Relaxed structures from a DFT study of In on Ce's site in CeO2 (Fm-3m)

They can include metastable forms and reference structures, such as a clean host or a free molecule. Learned potentials proposed many of the starting structures, and made any amorphous part.

A periodic cell (Ce38InO78, atomic moments summing to 0.9 μB), relaxed in r2SCAN:
117
Lattice="-8.1565 5.4377 8.1565 -8.1565 -8.1565 5.4377 8.1565 5.4377 8.1565" pbc="T T T"
In 0.001 0 0.001
O -1.342 -1.345 1.344
Ce -2.701 -0.002 2.706
O -4.082 -4.082 4.077
O -4.074 -1.361 4.076
O -1.358 -1.36 4.069
O -4.076 1.359 4.076
O -1.359 1.36 4.073
O 1.36 1.362 4.068
Ce -5.455 -5.449 5.43
Ce -2.723 -2.721 5.438
Ce -5.433 0 5.434
Ce 0.001 0 5.437
Ce -2.723 2.719 5.435
Ce 2.724 2.718 5.436
O -6.829 -6.814 6.779
O -6.797 -4.088 6.798
O -4.079 -4.079 6.798
O -6.799 -1.362 6.798
O -4.08 -1.359 6.797
O -1.357 -1.359 6.796
O -6.798 1.361 6.795
O -4.078 1.36 6.795
O -1.359 1.359 6.793
O 1.359 1.359 6.793
O -6.831 4.095 6.814
O -4.098 4.079 6.795
O -1.366 4.079 6.799
O 1.366 4.079 6.799
O 4.096 4.078 6.798
Ce -8.16 -5.443 8.151
Ce -5.434 -2.722 8.158
Ce -8.157 0.001 8.156
Ce -2.721 0.002 8.157
Ce -5.455 2.731 8.156
Ce 0 2.718 8.157
Ce -2.722 5.438 8.155
Ce 2.723 5.437 8.157
O -9.518 -4.077 9.517
O -6.795 -4.075 9.519
O -4.077 -4.079 9.516
O -9.514 -1.358 9.516
O -6.797 -1.355 9.515
O -4.075 -1.358 9.52
O -1.358 -1.359 9.522
O -9.514 1.363 9.517
O -6.798 1.367 9.515
O -4.082 1.361 9.514
O -1.364 1.363 9.513
O 1.365 1.362 9.512
O -6.811 4.089 9.503
O -4.083 4.077 9.514
O -1.361 4.079 9.516
O 1.361 4.079 9.517
O 4.086 4.079 9.516
Ce -8.157 -2.721 10.875
Ce -2.703 -2.714 10.887
Ce -10.877 -0.001 10.875
Ce -5.435 0.004 10.876
Ce 0.002 -0.011 10.887
Ce -8.156 2.729 10.863
Ce -2.722 2.715 10.874
Ce 2.721 2.719 10.877
Ce -5.453 5.431 10.863
Ce 0 5.439 10.875
O -12.24 -1.361 12.235
O -9.516 -1.361 12.234
O -6.794 -1.361 12.235
O -4.07 -1.358 12.236
O -1.358 1.348 12.235
O -9.521 1.356 12.238
O -6.792 1.355 12.238
O -4.074 1.357 12.236
O 1.357 1.357 12.234
O -6.798 4.078 12.23
O -4.081 4.077 12.231
O -1.359 4.072 12.236
O 1.358 4.077 12.235
O -4.079 6.797 12.234
O -1.361 6.793 12.232
O 1.362 6.796 12.233
O -1.339 -1.377 12.253
Ce -8.156 0 13.594
Ce -2.701 -0.012 13.596
Ce -5.435 2.716 13.592
Ce 0.001 2.717 13.594
Ce -2.722 5.441 13.592
Ce 0.003 8.161 13.6
O -1.332 -1.371 14.942
O -12.253 -1.359 14.953
O -9.522 -1.361 14.952
O -6.79 -1.361 14.951
O -4.061 -1.361 14.955
O -9.515 1.36 14.957
O -6.797 1.36 14.958
O -4.078 1.359 14.956
O -1.358 1.359 14.955
O -6.799 4.078 14.954
O -4.076 4.077 14.954
O -1.358 4.08 14.953
O -4.078 6.798 14.953
O -1.359 6.805 14.952
O -1.331 9.528 14.967
Ce -10.88 0 16.314
Ce -5.433 -0.001 16.315
Ce -8.157 2.718 16.313
Ce -2.723 2.718 16.317
Ce -5.434 5.439 16.312
Ce -2.702 8.167 16.319
O -9.516 1.357 17.681
O -6.797 1.358 17.679
O -4.081 1.361 17.674
O -6.799 4.078 17.679
O -4.082 4.079 17.674
O -4.075 6.801 17.673
Ce -5.455 2.723 19.044
O -6.81 4.07 20.401

A periodic cell (Ce19InO40, charge +3, atomic moments summing to 1.7 μB), relaxed in r2SCAN:
60
Lattice="-2.7188 5.4377 8.1565 8.1565 5.4377 2.7188 -8.1565 5.4377 -2.7188" pbc="T T T"
O -4.072 4.077 -1.342
O -4.167 6.831 -1.341
Ce -2.668 2.686 0.006
Ce -5.333 5.372 0.026
Ce 0.022 5.429 0.022
Ce -2.747 8.11 0.038
In -0.371 10.666 0.017
O 1.266 1.316 0.522
O -6.799 6.792 1.088
O 1.289 9.624 1.181
O 1.391 4.03 1.373
O -4.051 4.067 1.368
O -1.354 4.057 1.409
O -4.07 6.746 1.382
O 1.387 6.819 1.368
O -1.448 9.415 1.403
O -4.119 9.497 1.358
O -1.334 6.747 1.462
Ce 2.735 5.453 2.721
Ce -0.027 8.128 2.741
Ce -5.434 8.164 2.68
Ce -2.729 10.875 2.731
Ce -0.082 2.776 2.765
Ce -2.705 5.434 2.781
O 1.383 9.492 3.972
O 1.338 4.089 4.098
O 6.877 6.743 4.102
O -4.062 6.845 4.071
O 1.381 6.773 4.078
O 4.119 6.79 4.07
O -6.8 9.533 4.078
O -4.095 9.538 4.093
O -1.366 9.536 4.069
O -4.11 12.253 4.107
O -1.387 12.259 4.097
O -1.336 4.083 4.195
O -1.33 6.823 4.308
O -9.581 9.621 4.299
Ce 0.094 5.414 5.436
Ce -2.781 8.239 5.418
Ce 2.756 8.157 5.41
Ce -0.005 10.902 5.369
Ce -5.455 10.89 5.45
Ce -2.768 13.565 5.483
O 1.436 9.598 6.729
O 1.362 12.266 6.681
O -3.987 6.753 6.797
O 1.322 6.847 6.779
O -4.07 9.501 6.815
O -1.312 9.515 6.77
O 4.12 9.533 6.798
O -1.358 12.249 6.8
O -4.107 12.183 6.853
O -1.381 6.815 7.327
Ce 0.201 8.39 8.134
Ce 2.785 10.929 8.133
Ce 0.043 13.557 8.145
O 4.012 9.422 9.491
O 1.406 9.595 9.516
O 1.416 12.261 9.474

A periodic cell (Ce38InO78, charge +3, atomic moments summing to 1.7 μB), relaxed in r2SCAN:
117
Lattice="-8.1565 5.4377 8.1565 -8.1565 -8.1565 5.4377 8.1565 5.4377 8.1565" pbc="T T T"
O -1.462 -1.454 1.398
Ce -2.731 0.003 2.728
O 1.371 1.373 3.803
O -3.996 -3.999 4.057
O -4.062 -1.321 4.069
O -1.322 -1.331 4.079
O -4.081 1.373 4.083
O -1.361 1.386 4.104
Ce -5.22 -5.213 5.416
Ce -2.651 -2.648 5.441
Ce -5.431 0.004 5.428
Ce 0.01 0.01 5.413
Ce -2.715 2.709 5.448
Ce 2.717 2.739 5.408
O -6.965 -6.875 5.661
O 1.36 1.362 6.673
O -9.421 -6.838 6.827
O -6.745 -4.179 6.799
O -3.995 -3.996 6.801
O -6.789 -1.386 6.792
O -4.069 -1.325 6.796
O -1.331 -1.34 6.789
O -6.788 1.393 6.796
O -4.075 1.377 6.803
O -1.353 1.366 6.795
O -4.109 4.088 6.787
O -1.389 4.1 6.793
O 1.335 4.082 6.79
O 4.024 4.071 6.775
O -6.891 4.204 7.011
Ce -2.724 0.006 8.142
Ce -0.01 2.74 8.124
Ce -8.237 -5.365 8.195
Ce -5.436 -2.689 8.176
Ce -8.151 -0.007 8.156
Ce -5.414 2.698 8.163
In 7.745 5.218 8.161
O 1.33 1.364 9.438
O -6.868 4.26 9.372
O -9.524 -4.073 9.508
O -4.083 -4.09 9.498
O -6.818 -4.045 9.525
O -9.508 -1.363 9.51
O -4.084 -1.365 9.516
O -6.789 -1.317 9.514
O -1.361 -1.343 9.498
O -9.515 1.32 9.514
O -6.792 1.436 9.537
O -4.078 1.362 9.516
O -1.371 1.373 9.516
O -4.089 4.08 9.528
O -1.379 4.093 9.501
O 1.334 4.084 9.508
O 4.033 4.072 9.501
Ce -0.073 0.05 10.814
Ce 2.711 2.751 10.837
Ce -8.151 -2.695 10.885
Ce -2.738 -2.723 10.87
Ce -10.839 0.001 10.851
Ce -5.428 0.01 10.893
Ce -8.184 2.696 10.878
Ce -2.708 2.716 10.878
Ce -5.335 5.393 10.927
Ce -0.004 5.434 10.871
O -6.786 -1.353 12.234
O -4.048 -1.356 12.236
O -1.298 -1.416 12.222
O -12.227 -1.32 12.213
O -9.512 -1.345 12.241
O -1.343 1.336 12.22
O -9.477 1.383 12.227
O -4.06 1.356 12.241
O 1.403 1.357 12.191
O -6.761 4.073 12.182
O -4.058 4.069 12.236
O -1.343 4.062 12.232
O 1.37 4.072 12.228
O -4.062 6.772 12.247
O -1.355 6.803 12.246
O 1.348 6.787 12.233
O -6.783 1.362 12.267
O 1.423 -1.261 12.497
Ce -10.87 -2.702 13.593
Ce -5.444 -2.72 13.582
Ce -8.145 0.01 13.606
Ce -2.697 -0.028 13.591
Ce -5.424 2.693 13.615
Ce 0.019 2.714 13.577
Ce -2.7 5.419 13.607
Ce -0.039 8.115 13.604
O -1.347 1.352 14.942
O -4.074 4.071 14.948
O -1.341 4.055 14.945
O -1.465 9.418 14.913
O -6.799 -1.356 14.955
O -4.044 -1.367 14.957
O -12.346 -1.31 14.966
O -9.559 -1.349 14.957
O -4.063 1.342 14.95
O -9.471 1.379 14.962
O -6.775 1.361 15.018
O -6.793 4.081 14.987
O -1.361 6.749 14.959
O -4.096 6.784 14.952
Ce -10.851 0.011 16.328
Ce -5.429 -0.018 16.321
Ce -8.145 2.719 16.34
Ce -2.715 2.726 16.287
Ce -5.446 5.435 16.302
Ce -2.786 8.108 16.304
O -9.504 1.362 17.665
O -4.07 1.368 17.672
O -4.069 4.058 17.654
O -4.103 6.77 17.668
O -6.772 1.348 17.802
O -6.779 4.082 17.829
Ce -5.342 2.688 18.983

A periodic cell (Ce38InO78, charge +2, atomic moments summing to 0.9 μB), relaxed in r2SCAN:
117
Lattice="-8.1565 5.4377 8.1565 -8.1565 -8.1565 5.4377 8.1565 5.4377 8.1565" pbc="T T T"
O -1.448 -1.453 1.392
Ce -2.715 -0.001 2.728
O 1.36 1.367 3.82
O -3.998 -3.998 4.072
O -4.059 -1.328 4.075
O -1.323 -1.325 4.082
O -4.076 1.365 4.082
O -1.365 1.387 4.118
Ce -5.219 -5.219 5.432
Ce -2.649 -2.651 5.447
Ce -5.43 0.01 5.44
Ce 0.009 0.007 5.44
Ce 2.72 2.727 5.417
Ce -2.727 2.71 5.462
O -6.934 -6.943 5.655
O 1.357 1.361 6.691
O -9.381 -6.85 6.832
O -6.743 -4.19 6.813
O -3.995 -3.993 6.814
O -6.791 -1.396 6.8
O -4.072 -1.32 6.804
O -1.339 -1.338 6.796
O -6.797 1.38 6.806
O -4.094 1.394 6.811
O -1.362 1.367 6.814
O -4.113 4.099 6.807
O -1.389 4.099 6.806
O 1.337 4.078 6.802
O 4.027 4.066 6.783
O -6.874 4.159 6.818
Ce -0.013 2.739 8.14
Ce -8.238 -5.376 8.205
Ce -5.437 -2.691 8.185
Ce -8.156 -0.001 8.163
Ce -2.744 0.02 8.154
Ce -5.483 2.763 8.167
Ce 2.719 5.43 8.15
O -9.527 -4.073 9.519
O -6.816 -4.052 9.537
O -4.083 -4.09 9.51
O -9.512 -1.369 9.519
O -4.087 -1.36 9.524
O -6.791 -1.326 9.522
O -1.373 -1.333 9.509
O -9.521 1.32 9.526
O -6.805 1.424 9.523
O -4.095 1.379 9.523
O -1.379 1.372 9.528
O 1.322 1.356 9.458
O -4.086 4.092 9.529
O -1.377 4.094 9.512
O 1.338 4.08 9.518
O 4.039 4.066 9.512
O -6.845 4.214 9.574
Ce -0.076 0.038 10.832
Ce -8.154 -2.699 10.893
Ce -2.721 -2.722 10.884
Ce -10.844 -0.005 10.862
Ce -5.423 0.017 10.889
Ce -8.148 2.722 10.894
Ce -2.717 2.713 10.881
Ce 2.709 2.748 10.85
Ce -5.377 5.357 10.937
Ce -0.005 5.433 10.88
O -6.777 -1.356 12.24
O -4.031 -1.364 12.24
O -1.265 -1.435 12.238
O -12.227 -1.316 12.233
O -9.507 -1.348 12.248
O -1.34 1.327 12.232
O -9.477 1.381 12.246
O -6.77 1.359 12.245
O 1.402 1.358 12.207
O -4.058 4.054 12.239
O -1.341 4.055 12.242
O 1.369 4.072 12.239
O -1.354 6.799 12.241
O 1.36 6.786 12.238
O -4.048 1.342 12.252
O -6.759 4.073 12.312
O -4.065 6.77 12.268
Ce -10.885 -2.699 13.602
Ce -8.145 0.014 13.603
Ce -2.673 -0.045 13.595
Ce -5.42 2.688 13.63
Ce 0.02 2.709 13.59
Ce -2.699 5.422 13.612
Ce 0 8.146 13.604
O -1.46 9.415 14.929
O -6.796 -1.362 14.956
O -4.026 -1.375 14.953
O -12.354 -1.304 14.983
O -9.561 -1.349 14.961
O -4.055 1.335 14.964
O -1.346 1.347 14.954
O -9.478 1.372 14.977
O -6.779 1.357 14.969
O -1.343 4.049 14.952
O -4.073 4.069 14.958
O -1.363 6.749 14.962
O -4.098 6.777 14.969
O -6.794 4.077 15.052
Ce -10.858 0 16.342
Ce -5.427 -0.021 16.311
Ce -8.15 2.716 16.34
Ce -2.724 2.723 16.309
Ce -5.446 5.425 16.33
Ce -2.776 8.099 16.315
In -0.308 10.567 16.317
O -6.773 1.347 17.676
O -4.077 1.35 17.689
O -9.508 1.368 17.679
O -4.081 4.047 17.663
O -4.107 6.766 17.686
O -6.8 4.074 17.864
Ce -5.398 2.642 19.002
O -6.699 4.172 20.648

A periodic cell (Ce19InO40, charge +3, net moment 2 μB), relaxed in HSE06:
60
Lattice="-2.7188 5.4377 8.1565 8.1565 5.4377 2.7188 -8.1565 5.4377 -2.7188" pbc="T T T"
In -8.116 5.685 -2.312
O -4.033 4.063 -1.325
O -4.075 6.774 -1.337
O -6.735 6.914 -1.252
Ce -5.421 5.433 0.006
Ce -2.66 2.762 0.077
Ce -2.764 8.056 0.087
O 1.457 4.132 1.34
O -1.336 6.831 1.342
O -4.07 9.459 1.349
O -1.36 9.565 1.293
O 1.413 9.571 1.263
O -4.034 4.06 1.375
O -1.297 4.15 1.426
O -6.793 6.833 1.418
O -4.059 6.771 1.388
O 1.432 6.821 1.361
Ce -2.73 10.813 2.647
Ce 2.792 5.441 2.703
Ce -5.468 8.155 2.731
Ce 0.007 8.201 2.657
Ce 0.054 2.784 2.764
Ce -2.689 5.424 2.76
O 4.087 6.771 4.036
O -1.395 9.484 4.03
O 1.357 9.536 4.029
O -4.111 12.165 4.005
O -1.356 12.154 4.04
O 1.407 4.139 4.069
O -4.075 6.779 4.091
O -1.323 6.794 4.064
O 1.387 6.824 4.059
O -7.063 9.521 4.089
O -4.188 9.481 4.089
O -1.314 4.036 4.227
O 6.781 6.91 4.156
Ce -2.725 13.338 5.228
Ce 0.084 5.531 5.323
Ce -2.714 8.182 5.411
Ce 2.718 8.17 5.399
Ce 0.006 10.864 5.421
Ce -5.481 10.846 5.464
O -4.086 12.171 6.748
O -1.512 6.667 6.848
O 1.289 6.836 6.783
O -4.056 9.465 6.822
O -1.332 9.511 6.774
O 4.085 9.473 6.79
O 1.377 9.55 6.763
O 1.391 12.22 6.823
O -1.334 12.328 6.763
O -3.818 6.673 6.853
O -2.591 15.029 6.974
Ce 2.696 10.897 8.027
Ce -2.686 10.891 8.132
Ce 0.046 8.201 8.196
Ce 0.084 13.536 8.267
O 4.309 9.375 9.442
O 1.528 9.488 9.48
O 1.5 12.239 9.49

A periodic cell (Ce19InO40, charge +2, net moment 1 μB), relaxed in HSE06:
60
Lattice="-2.7188 5.4377 8.1565 8.1565 5.4377 2.7188 -8.1565 5.4377 -2.7188" pbc="T T T"
O -4.072 4.093 -1.342
O -4.232 6.846 -1.316
Ce -2.654 2.663 -0.016
Ce 0.004 5.435 0.021
Ce -5.373 5.298 0.082
Ce -2.769 8.086 0.061
In -0.289 10.529 0.051
O -6.811 6.775 1.081
O -4.066 4.033 1.378
O -1.361 4.039 1.359
O 1.394 3.989 1.386
O 4.122 4.166 1.391
O -4.073 6.737 1.409
O 1.379 6.796 1.375
O -1.46 9.391 1.417
O -4.136 9.48 1.369
O 1.311 9.587 1.428
O -1.341 6.734 1.462
Ce 2.737 5.459 2.736
Ce -5.452 8.164 2.691
Ce -2.716 10.875 2.731
Ce -0.101 2.757 2.761
Ce -2.711 5.431 2.76
Ce 0.009 8.14 2.776
O -1.34 4.077 4.072
O 1.323 4.072 4.117
O 6.927 6.718 4.121
O 1.406 6.761 4.08
O 4.148 6.768 4.075
O -4.083 6.857 4.08
O -4.099 9.541 4.086
O -1.375 9.545 4.077
O 1.366 9.474 4.146
O -9.548 9.594 4.091
O -6.811 9.551 4.095
O -4.096 12.255 4.108
O -1.383 12.259 4.124
O -1.342 6.815 4.274
Ce 0.056 5.362 5.416
Ce -2.806 8.249 5.381
Ce -0.021 10.912 5.414
Ce 2.755 8.141 5.463
Ce -5.476 10.903 5.455
Ce -2.745 13.604 5.483
O 1.327 12.294 6.673
O -3.996 6.757 6.792
O 1.356 6.855 6.805
O -4.069 9.49 6.79
O -1.314 9.571 6.789
O 1.437 9.608 6.827
O 4.121 9.555 6.819
O -1.402 12.281 6.834
O -4.155 12.177 6.859
O -1.267 6.917 7.06
Ce 0.217 8.412 8.166
Ce 2.79 10.953 8.166
Ce -0.036 13.641 8.154
O -1.507 6.666 8.315
O 4.013 9.418 9.52
O 1.402 12.282 9.477

A periodic cell (Ce19InO40, charge +1), relaxed in HSE06:
60
Lattice="-2.7188 5.4377 8.1565 8.1565 5.4377 2.7188 -8.1565 5.4377 -2.7188" pbc="T T T"
O -4.057 4.077 -1.339
O -4.214 6.829 -1.301
Ce -2.657 2.665 -0.003
Ce 0.008 5.443 0.027
Ce -2.756 8.116 0.045
In -0.236 10.61 0.043
Ce -5.362 5.304 0.07
O -6.803 6.781 1.069
O -4.062 4.041 1.378
O 1.383 3.987 1.405
O -1.363 4.066 1.371
O 4.102 4.131 1.376
O -4.072 6.755 1.42
O -1.348 6.765 1.427
O 1.369 6.786 1.387
O -1.424 9.441 1.401
O -4.117 9.49 1.369
O 1.332 9.571 1.437
Ce 2.725 5.442 2.733
Ce -5.437 8.171 2.706
Ce -2.699 10.882 2.741
Ce -0.102 2.779 2.768
Ce -2.709 5.455 2.762
Ce 0.008 8.151 2.765
O -1.348 4.092 4.087
O 1.336 4.074 4.134
O -4.082 6.845 4.105
O 1.398 6.775 4.097
O 4.136 6.77 4.074
O -6.803 9.543 4.111
O -4.092 9.537 4.092
O -1.361 9.544 4.092
O 1.375 9.486 4.145
O -9.534 9.567 4.097
O -4.058 12.252 4.101
O -1.361 12.266 4.149
O 6.893 6.749 4.154
O -1.346 6.82 4.189
Ce -2.773 8.213 5.441
Ce -0.014 10.91 5.423
Ce 0.039 5.398 5.465
Ce 2.763 8.144 5.464
Ce -5.449 10.896 5.458
Ce -2.734 13.613 5.493
O 1.338 12.282 6.681
O -4.045 6.768 6.815
O 1.42 6.834 6.825
O -1.27 6.915 6.816
O -4.061 9.498 6.806
O -1.326 9.613 6.807
O 1.413 9.58 6.814
O 4.109 9.551 6.825
O -4.141 12.197 6.844
O -1.393 12.291 6.849
Ce 0.148 8.33 8.126
O -1.489 6.692 8.217
Ce 2.764 10.927 8.177
Ce -0.039 13.64 8.163
O 4.036 9.456 9.538
O 1.377 12.262 9.483

A periodic cell (Ce19InO40, net moment 1 μB), relaxed in HSE06:
60
Lattice="-2.7188 5.4377 8.1565 8.1565 5.4377 2.7188 -8.1565 5.4377 -2.7188" pbc="T T T"
O -6.85 6.75 -1.399
O -4.102 6.828 -1.355
Ce -2.698 2.706 0.024
Ce 0.015 5.43 0.011
Ce -5.419 5.474 -0.029
Ce -2.716 8.175 -0.024
O 1.4 9.457 1.244
O 1.344 4.031 1.348
O -4.077 4.051 1.324
O -6.78 6.842 1.339
O -1.353 6.872 1.333
O -1.332 9.606 1.302
O 4.037 4.12 1.357
O -1.351 4.152 1.444
O 1.385 6.745 1.374
O -4.079 6.763 1.376
O -4.054 9.479 1.367
Ce 0 2.721 2.742
Ce -2.73 5.446 2.725
Ce 2.716 5.422 2.719
Ce -5.435 8.16 2.717
Ce -0.037 8.154 2.689
Ce -2.714 10.883 2.713
In 8.071 5.543 2.829
O -1.365 6.76 4.012
O -6.848 9.462 4.043
O -1.372 9.468 4.05
O 1.355 9.559 3.979
O 1.383 4.126 4.059
O -4.075 6.826 4.112
O 1.325 6.842 4.096
O 4.041 6.761 4.072
O -4.11 9.546 4.094
O -1.343 12.183 4.093
O -4.053 12.274 4.078
O 6.735 6.899 4.15
O -1.345 4.043 4.279
O -9.626 9.661 4.449
Ce 0.036 5.507 5.443
Ce 2.724 8.168 5.407
Ce -5.434 10.851 5.435
Ce 0.002 10.882 5.417
Ce -2.776 13.552 5.447
Ce -2.704 8.132 5.453
O -1.237 6.938 6.677
O 4.086 9.546 6.729
O 1.421 6.747 6.808
O -4.061 9.42 6.837
O -6.768 9.544 6.782
O 1.361 9.465 6.754
O -1.358 9.607 6.789
O -4.08 12.12 6.792
O 1.375 12.179 6.78
O -1.347 12.318 6.789
O -3.99 6.671 6.862
Ce -0.016 8.155 8.136
Ce 2.751 10.839 8.164
Ce 0.06 13.537 8.163
O 3.962 9.344 9.386
O 1.42 12.259 9.512

A periodic cell (Ce19InO40, charge -1), relaxed in HSE06:
60
Lattice="-2.7188 5.4377 8.1565 8.1565 5.4377 2.7188 -8.1565 5.4377 -2.7188" pbc="T T T"
O -6.794 6.796 -1.362
In 0.001 0.001 0.002
Ce -2.703 2.693 0.003
Ce -5.448 5.434 -0.02
Ce 0.003 5.439 0.001
Ce -2.701 8.182 -0.002
O -4.073 4.075 1.364
O -1.358 4.083 1.357
O 1.357 4.077 1.359
O 4.078 4.082 1.368
O -6.793 6.796 1.354
O -4.074 6.8 1.365
O -1.357 6.801 1.356
O 1.358 6.795 1.361
O 4.08 6.798 1.366
O -4.073 9.517 1.364
O -1.357 9.519 1.361
O 1.369 9.508 1.365
Ce -0.001 2.699 2.703
Ce -2.723 5.439 2.718
Ce 2.719 5.437 2.722
Ce -5.436 8.156 2.72
Ce 0.002 8.182 2.703
Ce -2.698 10.88 2.707
O -1.366 4.079 4.08
O 1.367 4.077 4.078
O -4.081 6.795 4.083
O -1.365 6.795 4.075
O 1.365 6.801 4.077
O 4.079 6.793 4.081
O 6.795 6.807 4.089
O -9.518 9.519 4.08
O -6.801 9.52 4.076
O -4.083 9.514 4.081
O -1.353 9.52 4.077
O 1.362 9.52 4.08
O -4.082 12.241 4.082
O -1.35 12.232 4.081
Ce -0.025 5.439 5.447
Ce 2.723 8.158 5.437
Ce -5.43 10.877 5.433
Ce 0.007 10.877 5.444
Ce -2.717 8.131 5.453
Ce -2.719 13.617 5.456
O -4.076 6.796 6.803
O -1.351 6.808 6.789
O 1.357 6.794 6.795
O -6.793 9.521 6.788
O -4.074 9.512 6.799
O -1.361 9.52 6.798
O 1.36 9.511 6.793
O 4.076 9.522 6.801
O -6.798 12.233 6.791
O -4.075 12.23 6.801
O -1.36 12.238 6.8
O 1.358 12.239 6.791
Ce -0.017 8.138 8.158
Ce 2.73 10.877 8.182
Ce -0.016 13.617 8.158
O 4.071 9.507 9.51

A periodic cell (Ce19InO40, net moment 1 μB), relaxed in HSE06:
60
Lattice="-2.7188 5.4377 8.1565 8.1565 5.4377 2.7188 -8.1565 5.4377 -2.7188" pbc="T T T"
O -4.08 4.067 -1.347
O -6.785 6.826 -1.34
In -0.075 0.087 0.013
Ce -2.702 2.705 0.019
Ce 0.011 5.435 0.009
Ce -5.411 5.491 -0.025
Ce -2.702 8.186 -0.005
O 1.332 9.55 1.133
O -4.07 4.089 1.368
O -1.356 4.079 1.431
O 1.353 4.091 1.354
O -6.791 6.806 1.371
O -4.08 6.803 1.358
O -1.359 6.794 1.352
O 1.371 6.807 1.377
O -4.078 9.521 1.356
O -1.375 9.51 1.372
Ce 0.009 2.705 2.731
Ce -2.728 5.431 2.738
Ce 2.715 5.43 2.723
Ce -0.052 8.148 2.691
Ce -5.432 8.161 2.719
Ce -2.7 10.872 2.711
O 1.363 9.524 3.921
O 1.369 4.088 4.066
O -4.067 6.788 4.085
O -1.356 6.797 4.052
O 1.349 6.804 4.099
O 4.076 6.803 4.084
O 6.805 6.797 4.077
O -6.808 9.5 4.063
O -4.086 9.512 4.091
O -1.356 9.506 4.088
O -4.077 12.237 4.088
O -1.359 12.223 4.067
O -1.361 4.077 4.239
O -9.558 9.563 4.321
Ce 2.725 8.163 5.411
Ce -5.434 10.86 5.438
Ce -0.002 10.874 5.416
Ce 0.023 5.491 5.456
Ce -2.715 8.138 5.46
Ce -2.769 13.572 5.457
O 1.355 9.501 6.72
O -4.05 6.773 6.816
O -1.329 6.834 6.767
O 1.375 6.783 6.802
O -4.078 9.502 6.83
O -1.364 9.537 6.803
O 4.076 9.506 6.787
O -6.787 12.228 6.792
O -4.071 12.212 6.798
O -1.345 12.248 6.78
O 1.379 12.213 6.799
Ce -0.021 8.144 8.148
Ce 2.743 10.854 8.167
Ce 0.058 13.541 8.158
O 1.346 9.51 9.496
O 4.046 9.481 9.487
O 1.385 12.218 9.523

A periodic cell (Ce19InO40, charge +3), relaxed in HSE06:
60
Lattice="-2.7188 5.4377 8.1565 8.1565 5.4377 2.7188 -8.1565 5.4377 -2.7188" pbc="T T T"
O -4.21 4.026 -1.285
O -6.809 6.842 -1.251
O -4.094 6.77 -1.316
Ce -2.766 2.76 0.046
Ce 0.012 5.432 0.014
In -0.097 0.549 0.111
Ce -5.387 5.543 0.083
Ce -2.73 8.09 0.099
O -1.292 4.1 1.449
O 1.499 4.121 1.371
O 4.062 6.736 1.363
O -6.789 6.83 1.438
O -4.074 6.801 1.387
O -1.383 6.753 1.381
O 1.346 6.889 1.389
O -4.119 9.501 1.351
O -1.414 9.461 1.409
O -4.066 4.095 1.453
Ce -0.131 8.095 2.749
Ce -5.459 8.173 2.745
Ce -2.732 10.802 2.671
Ce 0.027 2.757 2.787
Ce -2.706 5.384 2.791
Ce 2.715 5.448 2.753
O 1.324 9.535 3.785
O -4.091 12.149 4.037
O -1.356 12.146 4.04
O 1.354 4.122 4.094
O -4.058 6.748 4.087
O -1.362 6.762 4.088
O 1.321 6.806 4.13
O 4.025 6.802 4.063
O 6.704 6.878 4.133
O -6.951 9.472 4.095
O -4.169 9.467 4.111
O -1.411 9.452 4.126
O -1.355 4.017 4.241
Ce -2.736 13.343 5.285
Ce 0.033 5.508 5.438
Ce 2.71 8.134 5.425
Ce -0.029 10.818 5.397
Ce -2.764 8.158 5.475
Ce -5.496 10.841 5.475
O 1.312 9.486 6.666
O -4.156 6.845 6.801
O -1.344 6.814 6.828
O 1.374 6.78 6.835
O -1.408 9.496 6.835
O -1.318 12.186 6.757
O 1.412 12.169 6.831
O -4.09 12.308 6.779
O 4.038 9.425 6.899
O -4.147 9.57 6.851
O -1.672 14.949 7.049
Ce 0.029 8.159 8.15
Ce 2.738 10.899 8.086
Ce 0.131 13.383 8.185
O -1.441 15.144 8.433
O 1.711 9.467 9.459
O 5.099 9.703 9.57

A periodic cell (Ce19InO40, charge +3, net moment 2 μB), relaxed in DD-RSH-CAM:
60
Lattice="-2.7188 5.4377 8.1565 8.1565 5.4377 2.7188 -8.1565 5.4377 -2.7188" pbc="T T T"
In -8.112 5.682 -2.32
O -4.034 4.075 -1.326
O -4.073 6.782 -1.332
O -6.733 6.903 -1.254
Ce -5.422 5.436 0.005
Ce -2.669 2.776 0.094
Ce -2.776 8.052 0.098
O 1.446 4.122 1.345
O -1.332 6.834 1.337
O -4.069 9.462 1.35
O -1.357 9.563 1.307
O 1.416 9.565 1.261
O -4.034 4.054 1.372
O -1.304 4.147 1.438
O -6.793 6.835 1.413
O -4.055 6.776 1.391
O 1.435 6.816 1.364
Ce -2.726 10.815 2.648
Ce 2.79 5.441 2.701
Ce -5.462 8.155 2.729
Ce 0.005 8.204 2.654
Ce 0.061 2.782 2.764
Ce -2.689 5.432 2.768
O 4.089 6.768 4.039
O -1.389 9.488 4.037
O 1.364 9.535 4.025
O -4.099 12.18 4.009
O -1.356 12.161 4.04
O 1.414 4.144 4.067
O -4.078 6.785 4.095
O -1.324 6.795 4.054
O 1.385 6.818 4.063
O -7.049 9.511 4.08
O -4.18 9.487 4.093
O -1.313 4.04 4.233
O 6.786 6.906 4.154
Ce -2.723 13.343 5.228
Ce 0.099 5.542 5.324
Ce -2.706 8.184 5.411
Ce 2.723 8.161 5.396
Ce 0.008 10.863 5.406
Ce -5.473 10.846 5.467
O -4.084 12.158 6.746
O -1.51 6.676 6.838
O 1.306 6.831 6.789
O -4.051 9.456 6.832
O -1.327 9.521 6.773
O 1.382 9.545 6.755
O 4.085 9.483 6.783
O 1.393 12.209 6.817
O -1.334 12.332 6.763
O -3.837 6.666 6.85
O -2.643 15.027 6.973
Ce 2.681 10.889 8.008
Ce -2.685 10.884 8.139
Ce 0.044 8.194 8.2
Ce 0.102 13.534 8.273
O 4.268 9.367 9.44
O 1.5 9.491 9.475
O 1.502 12.249 9.483
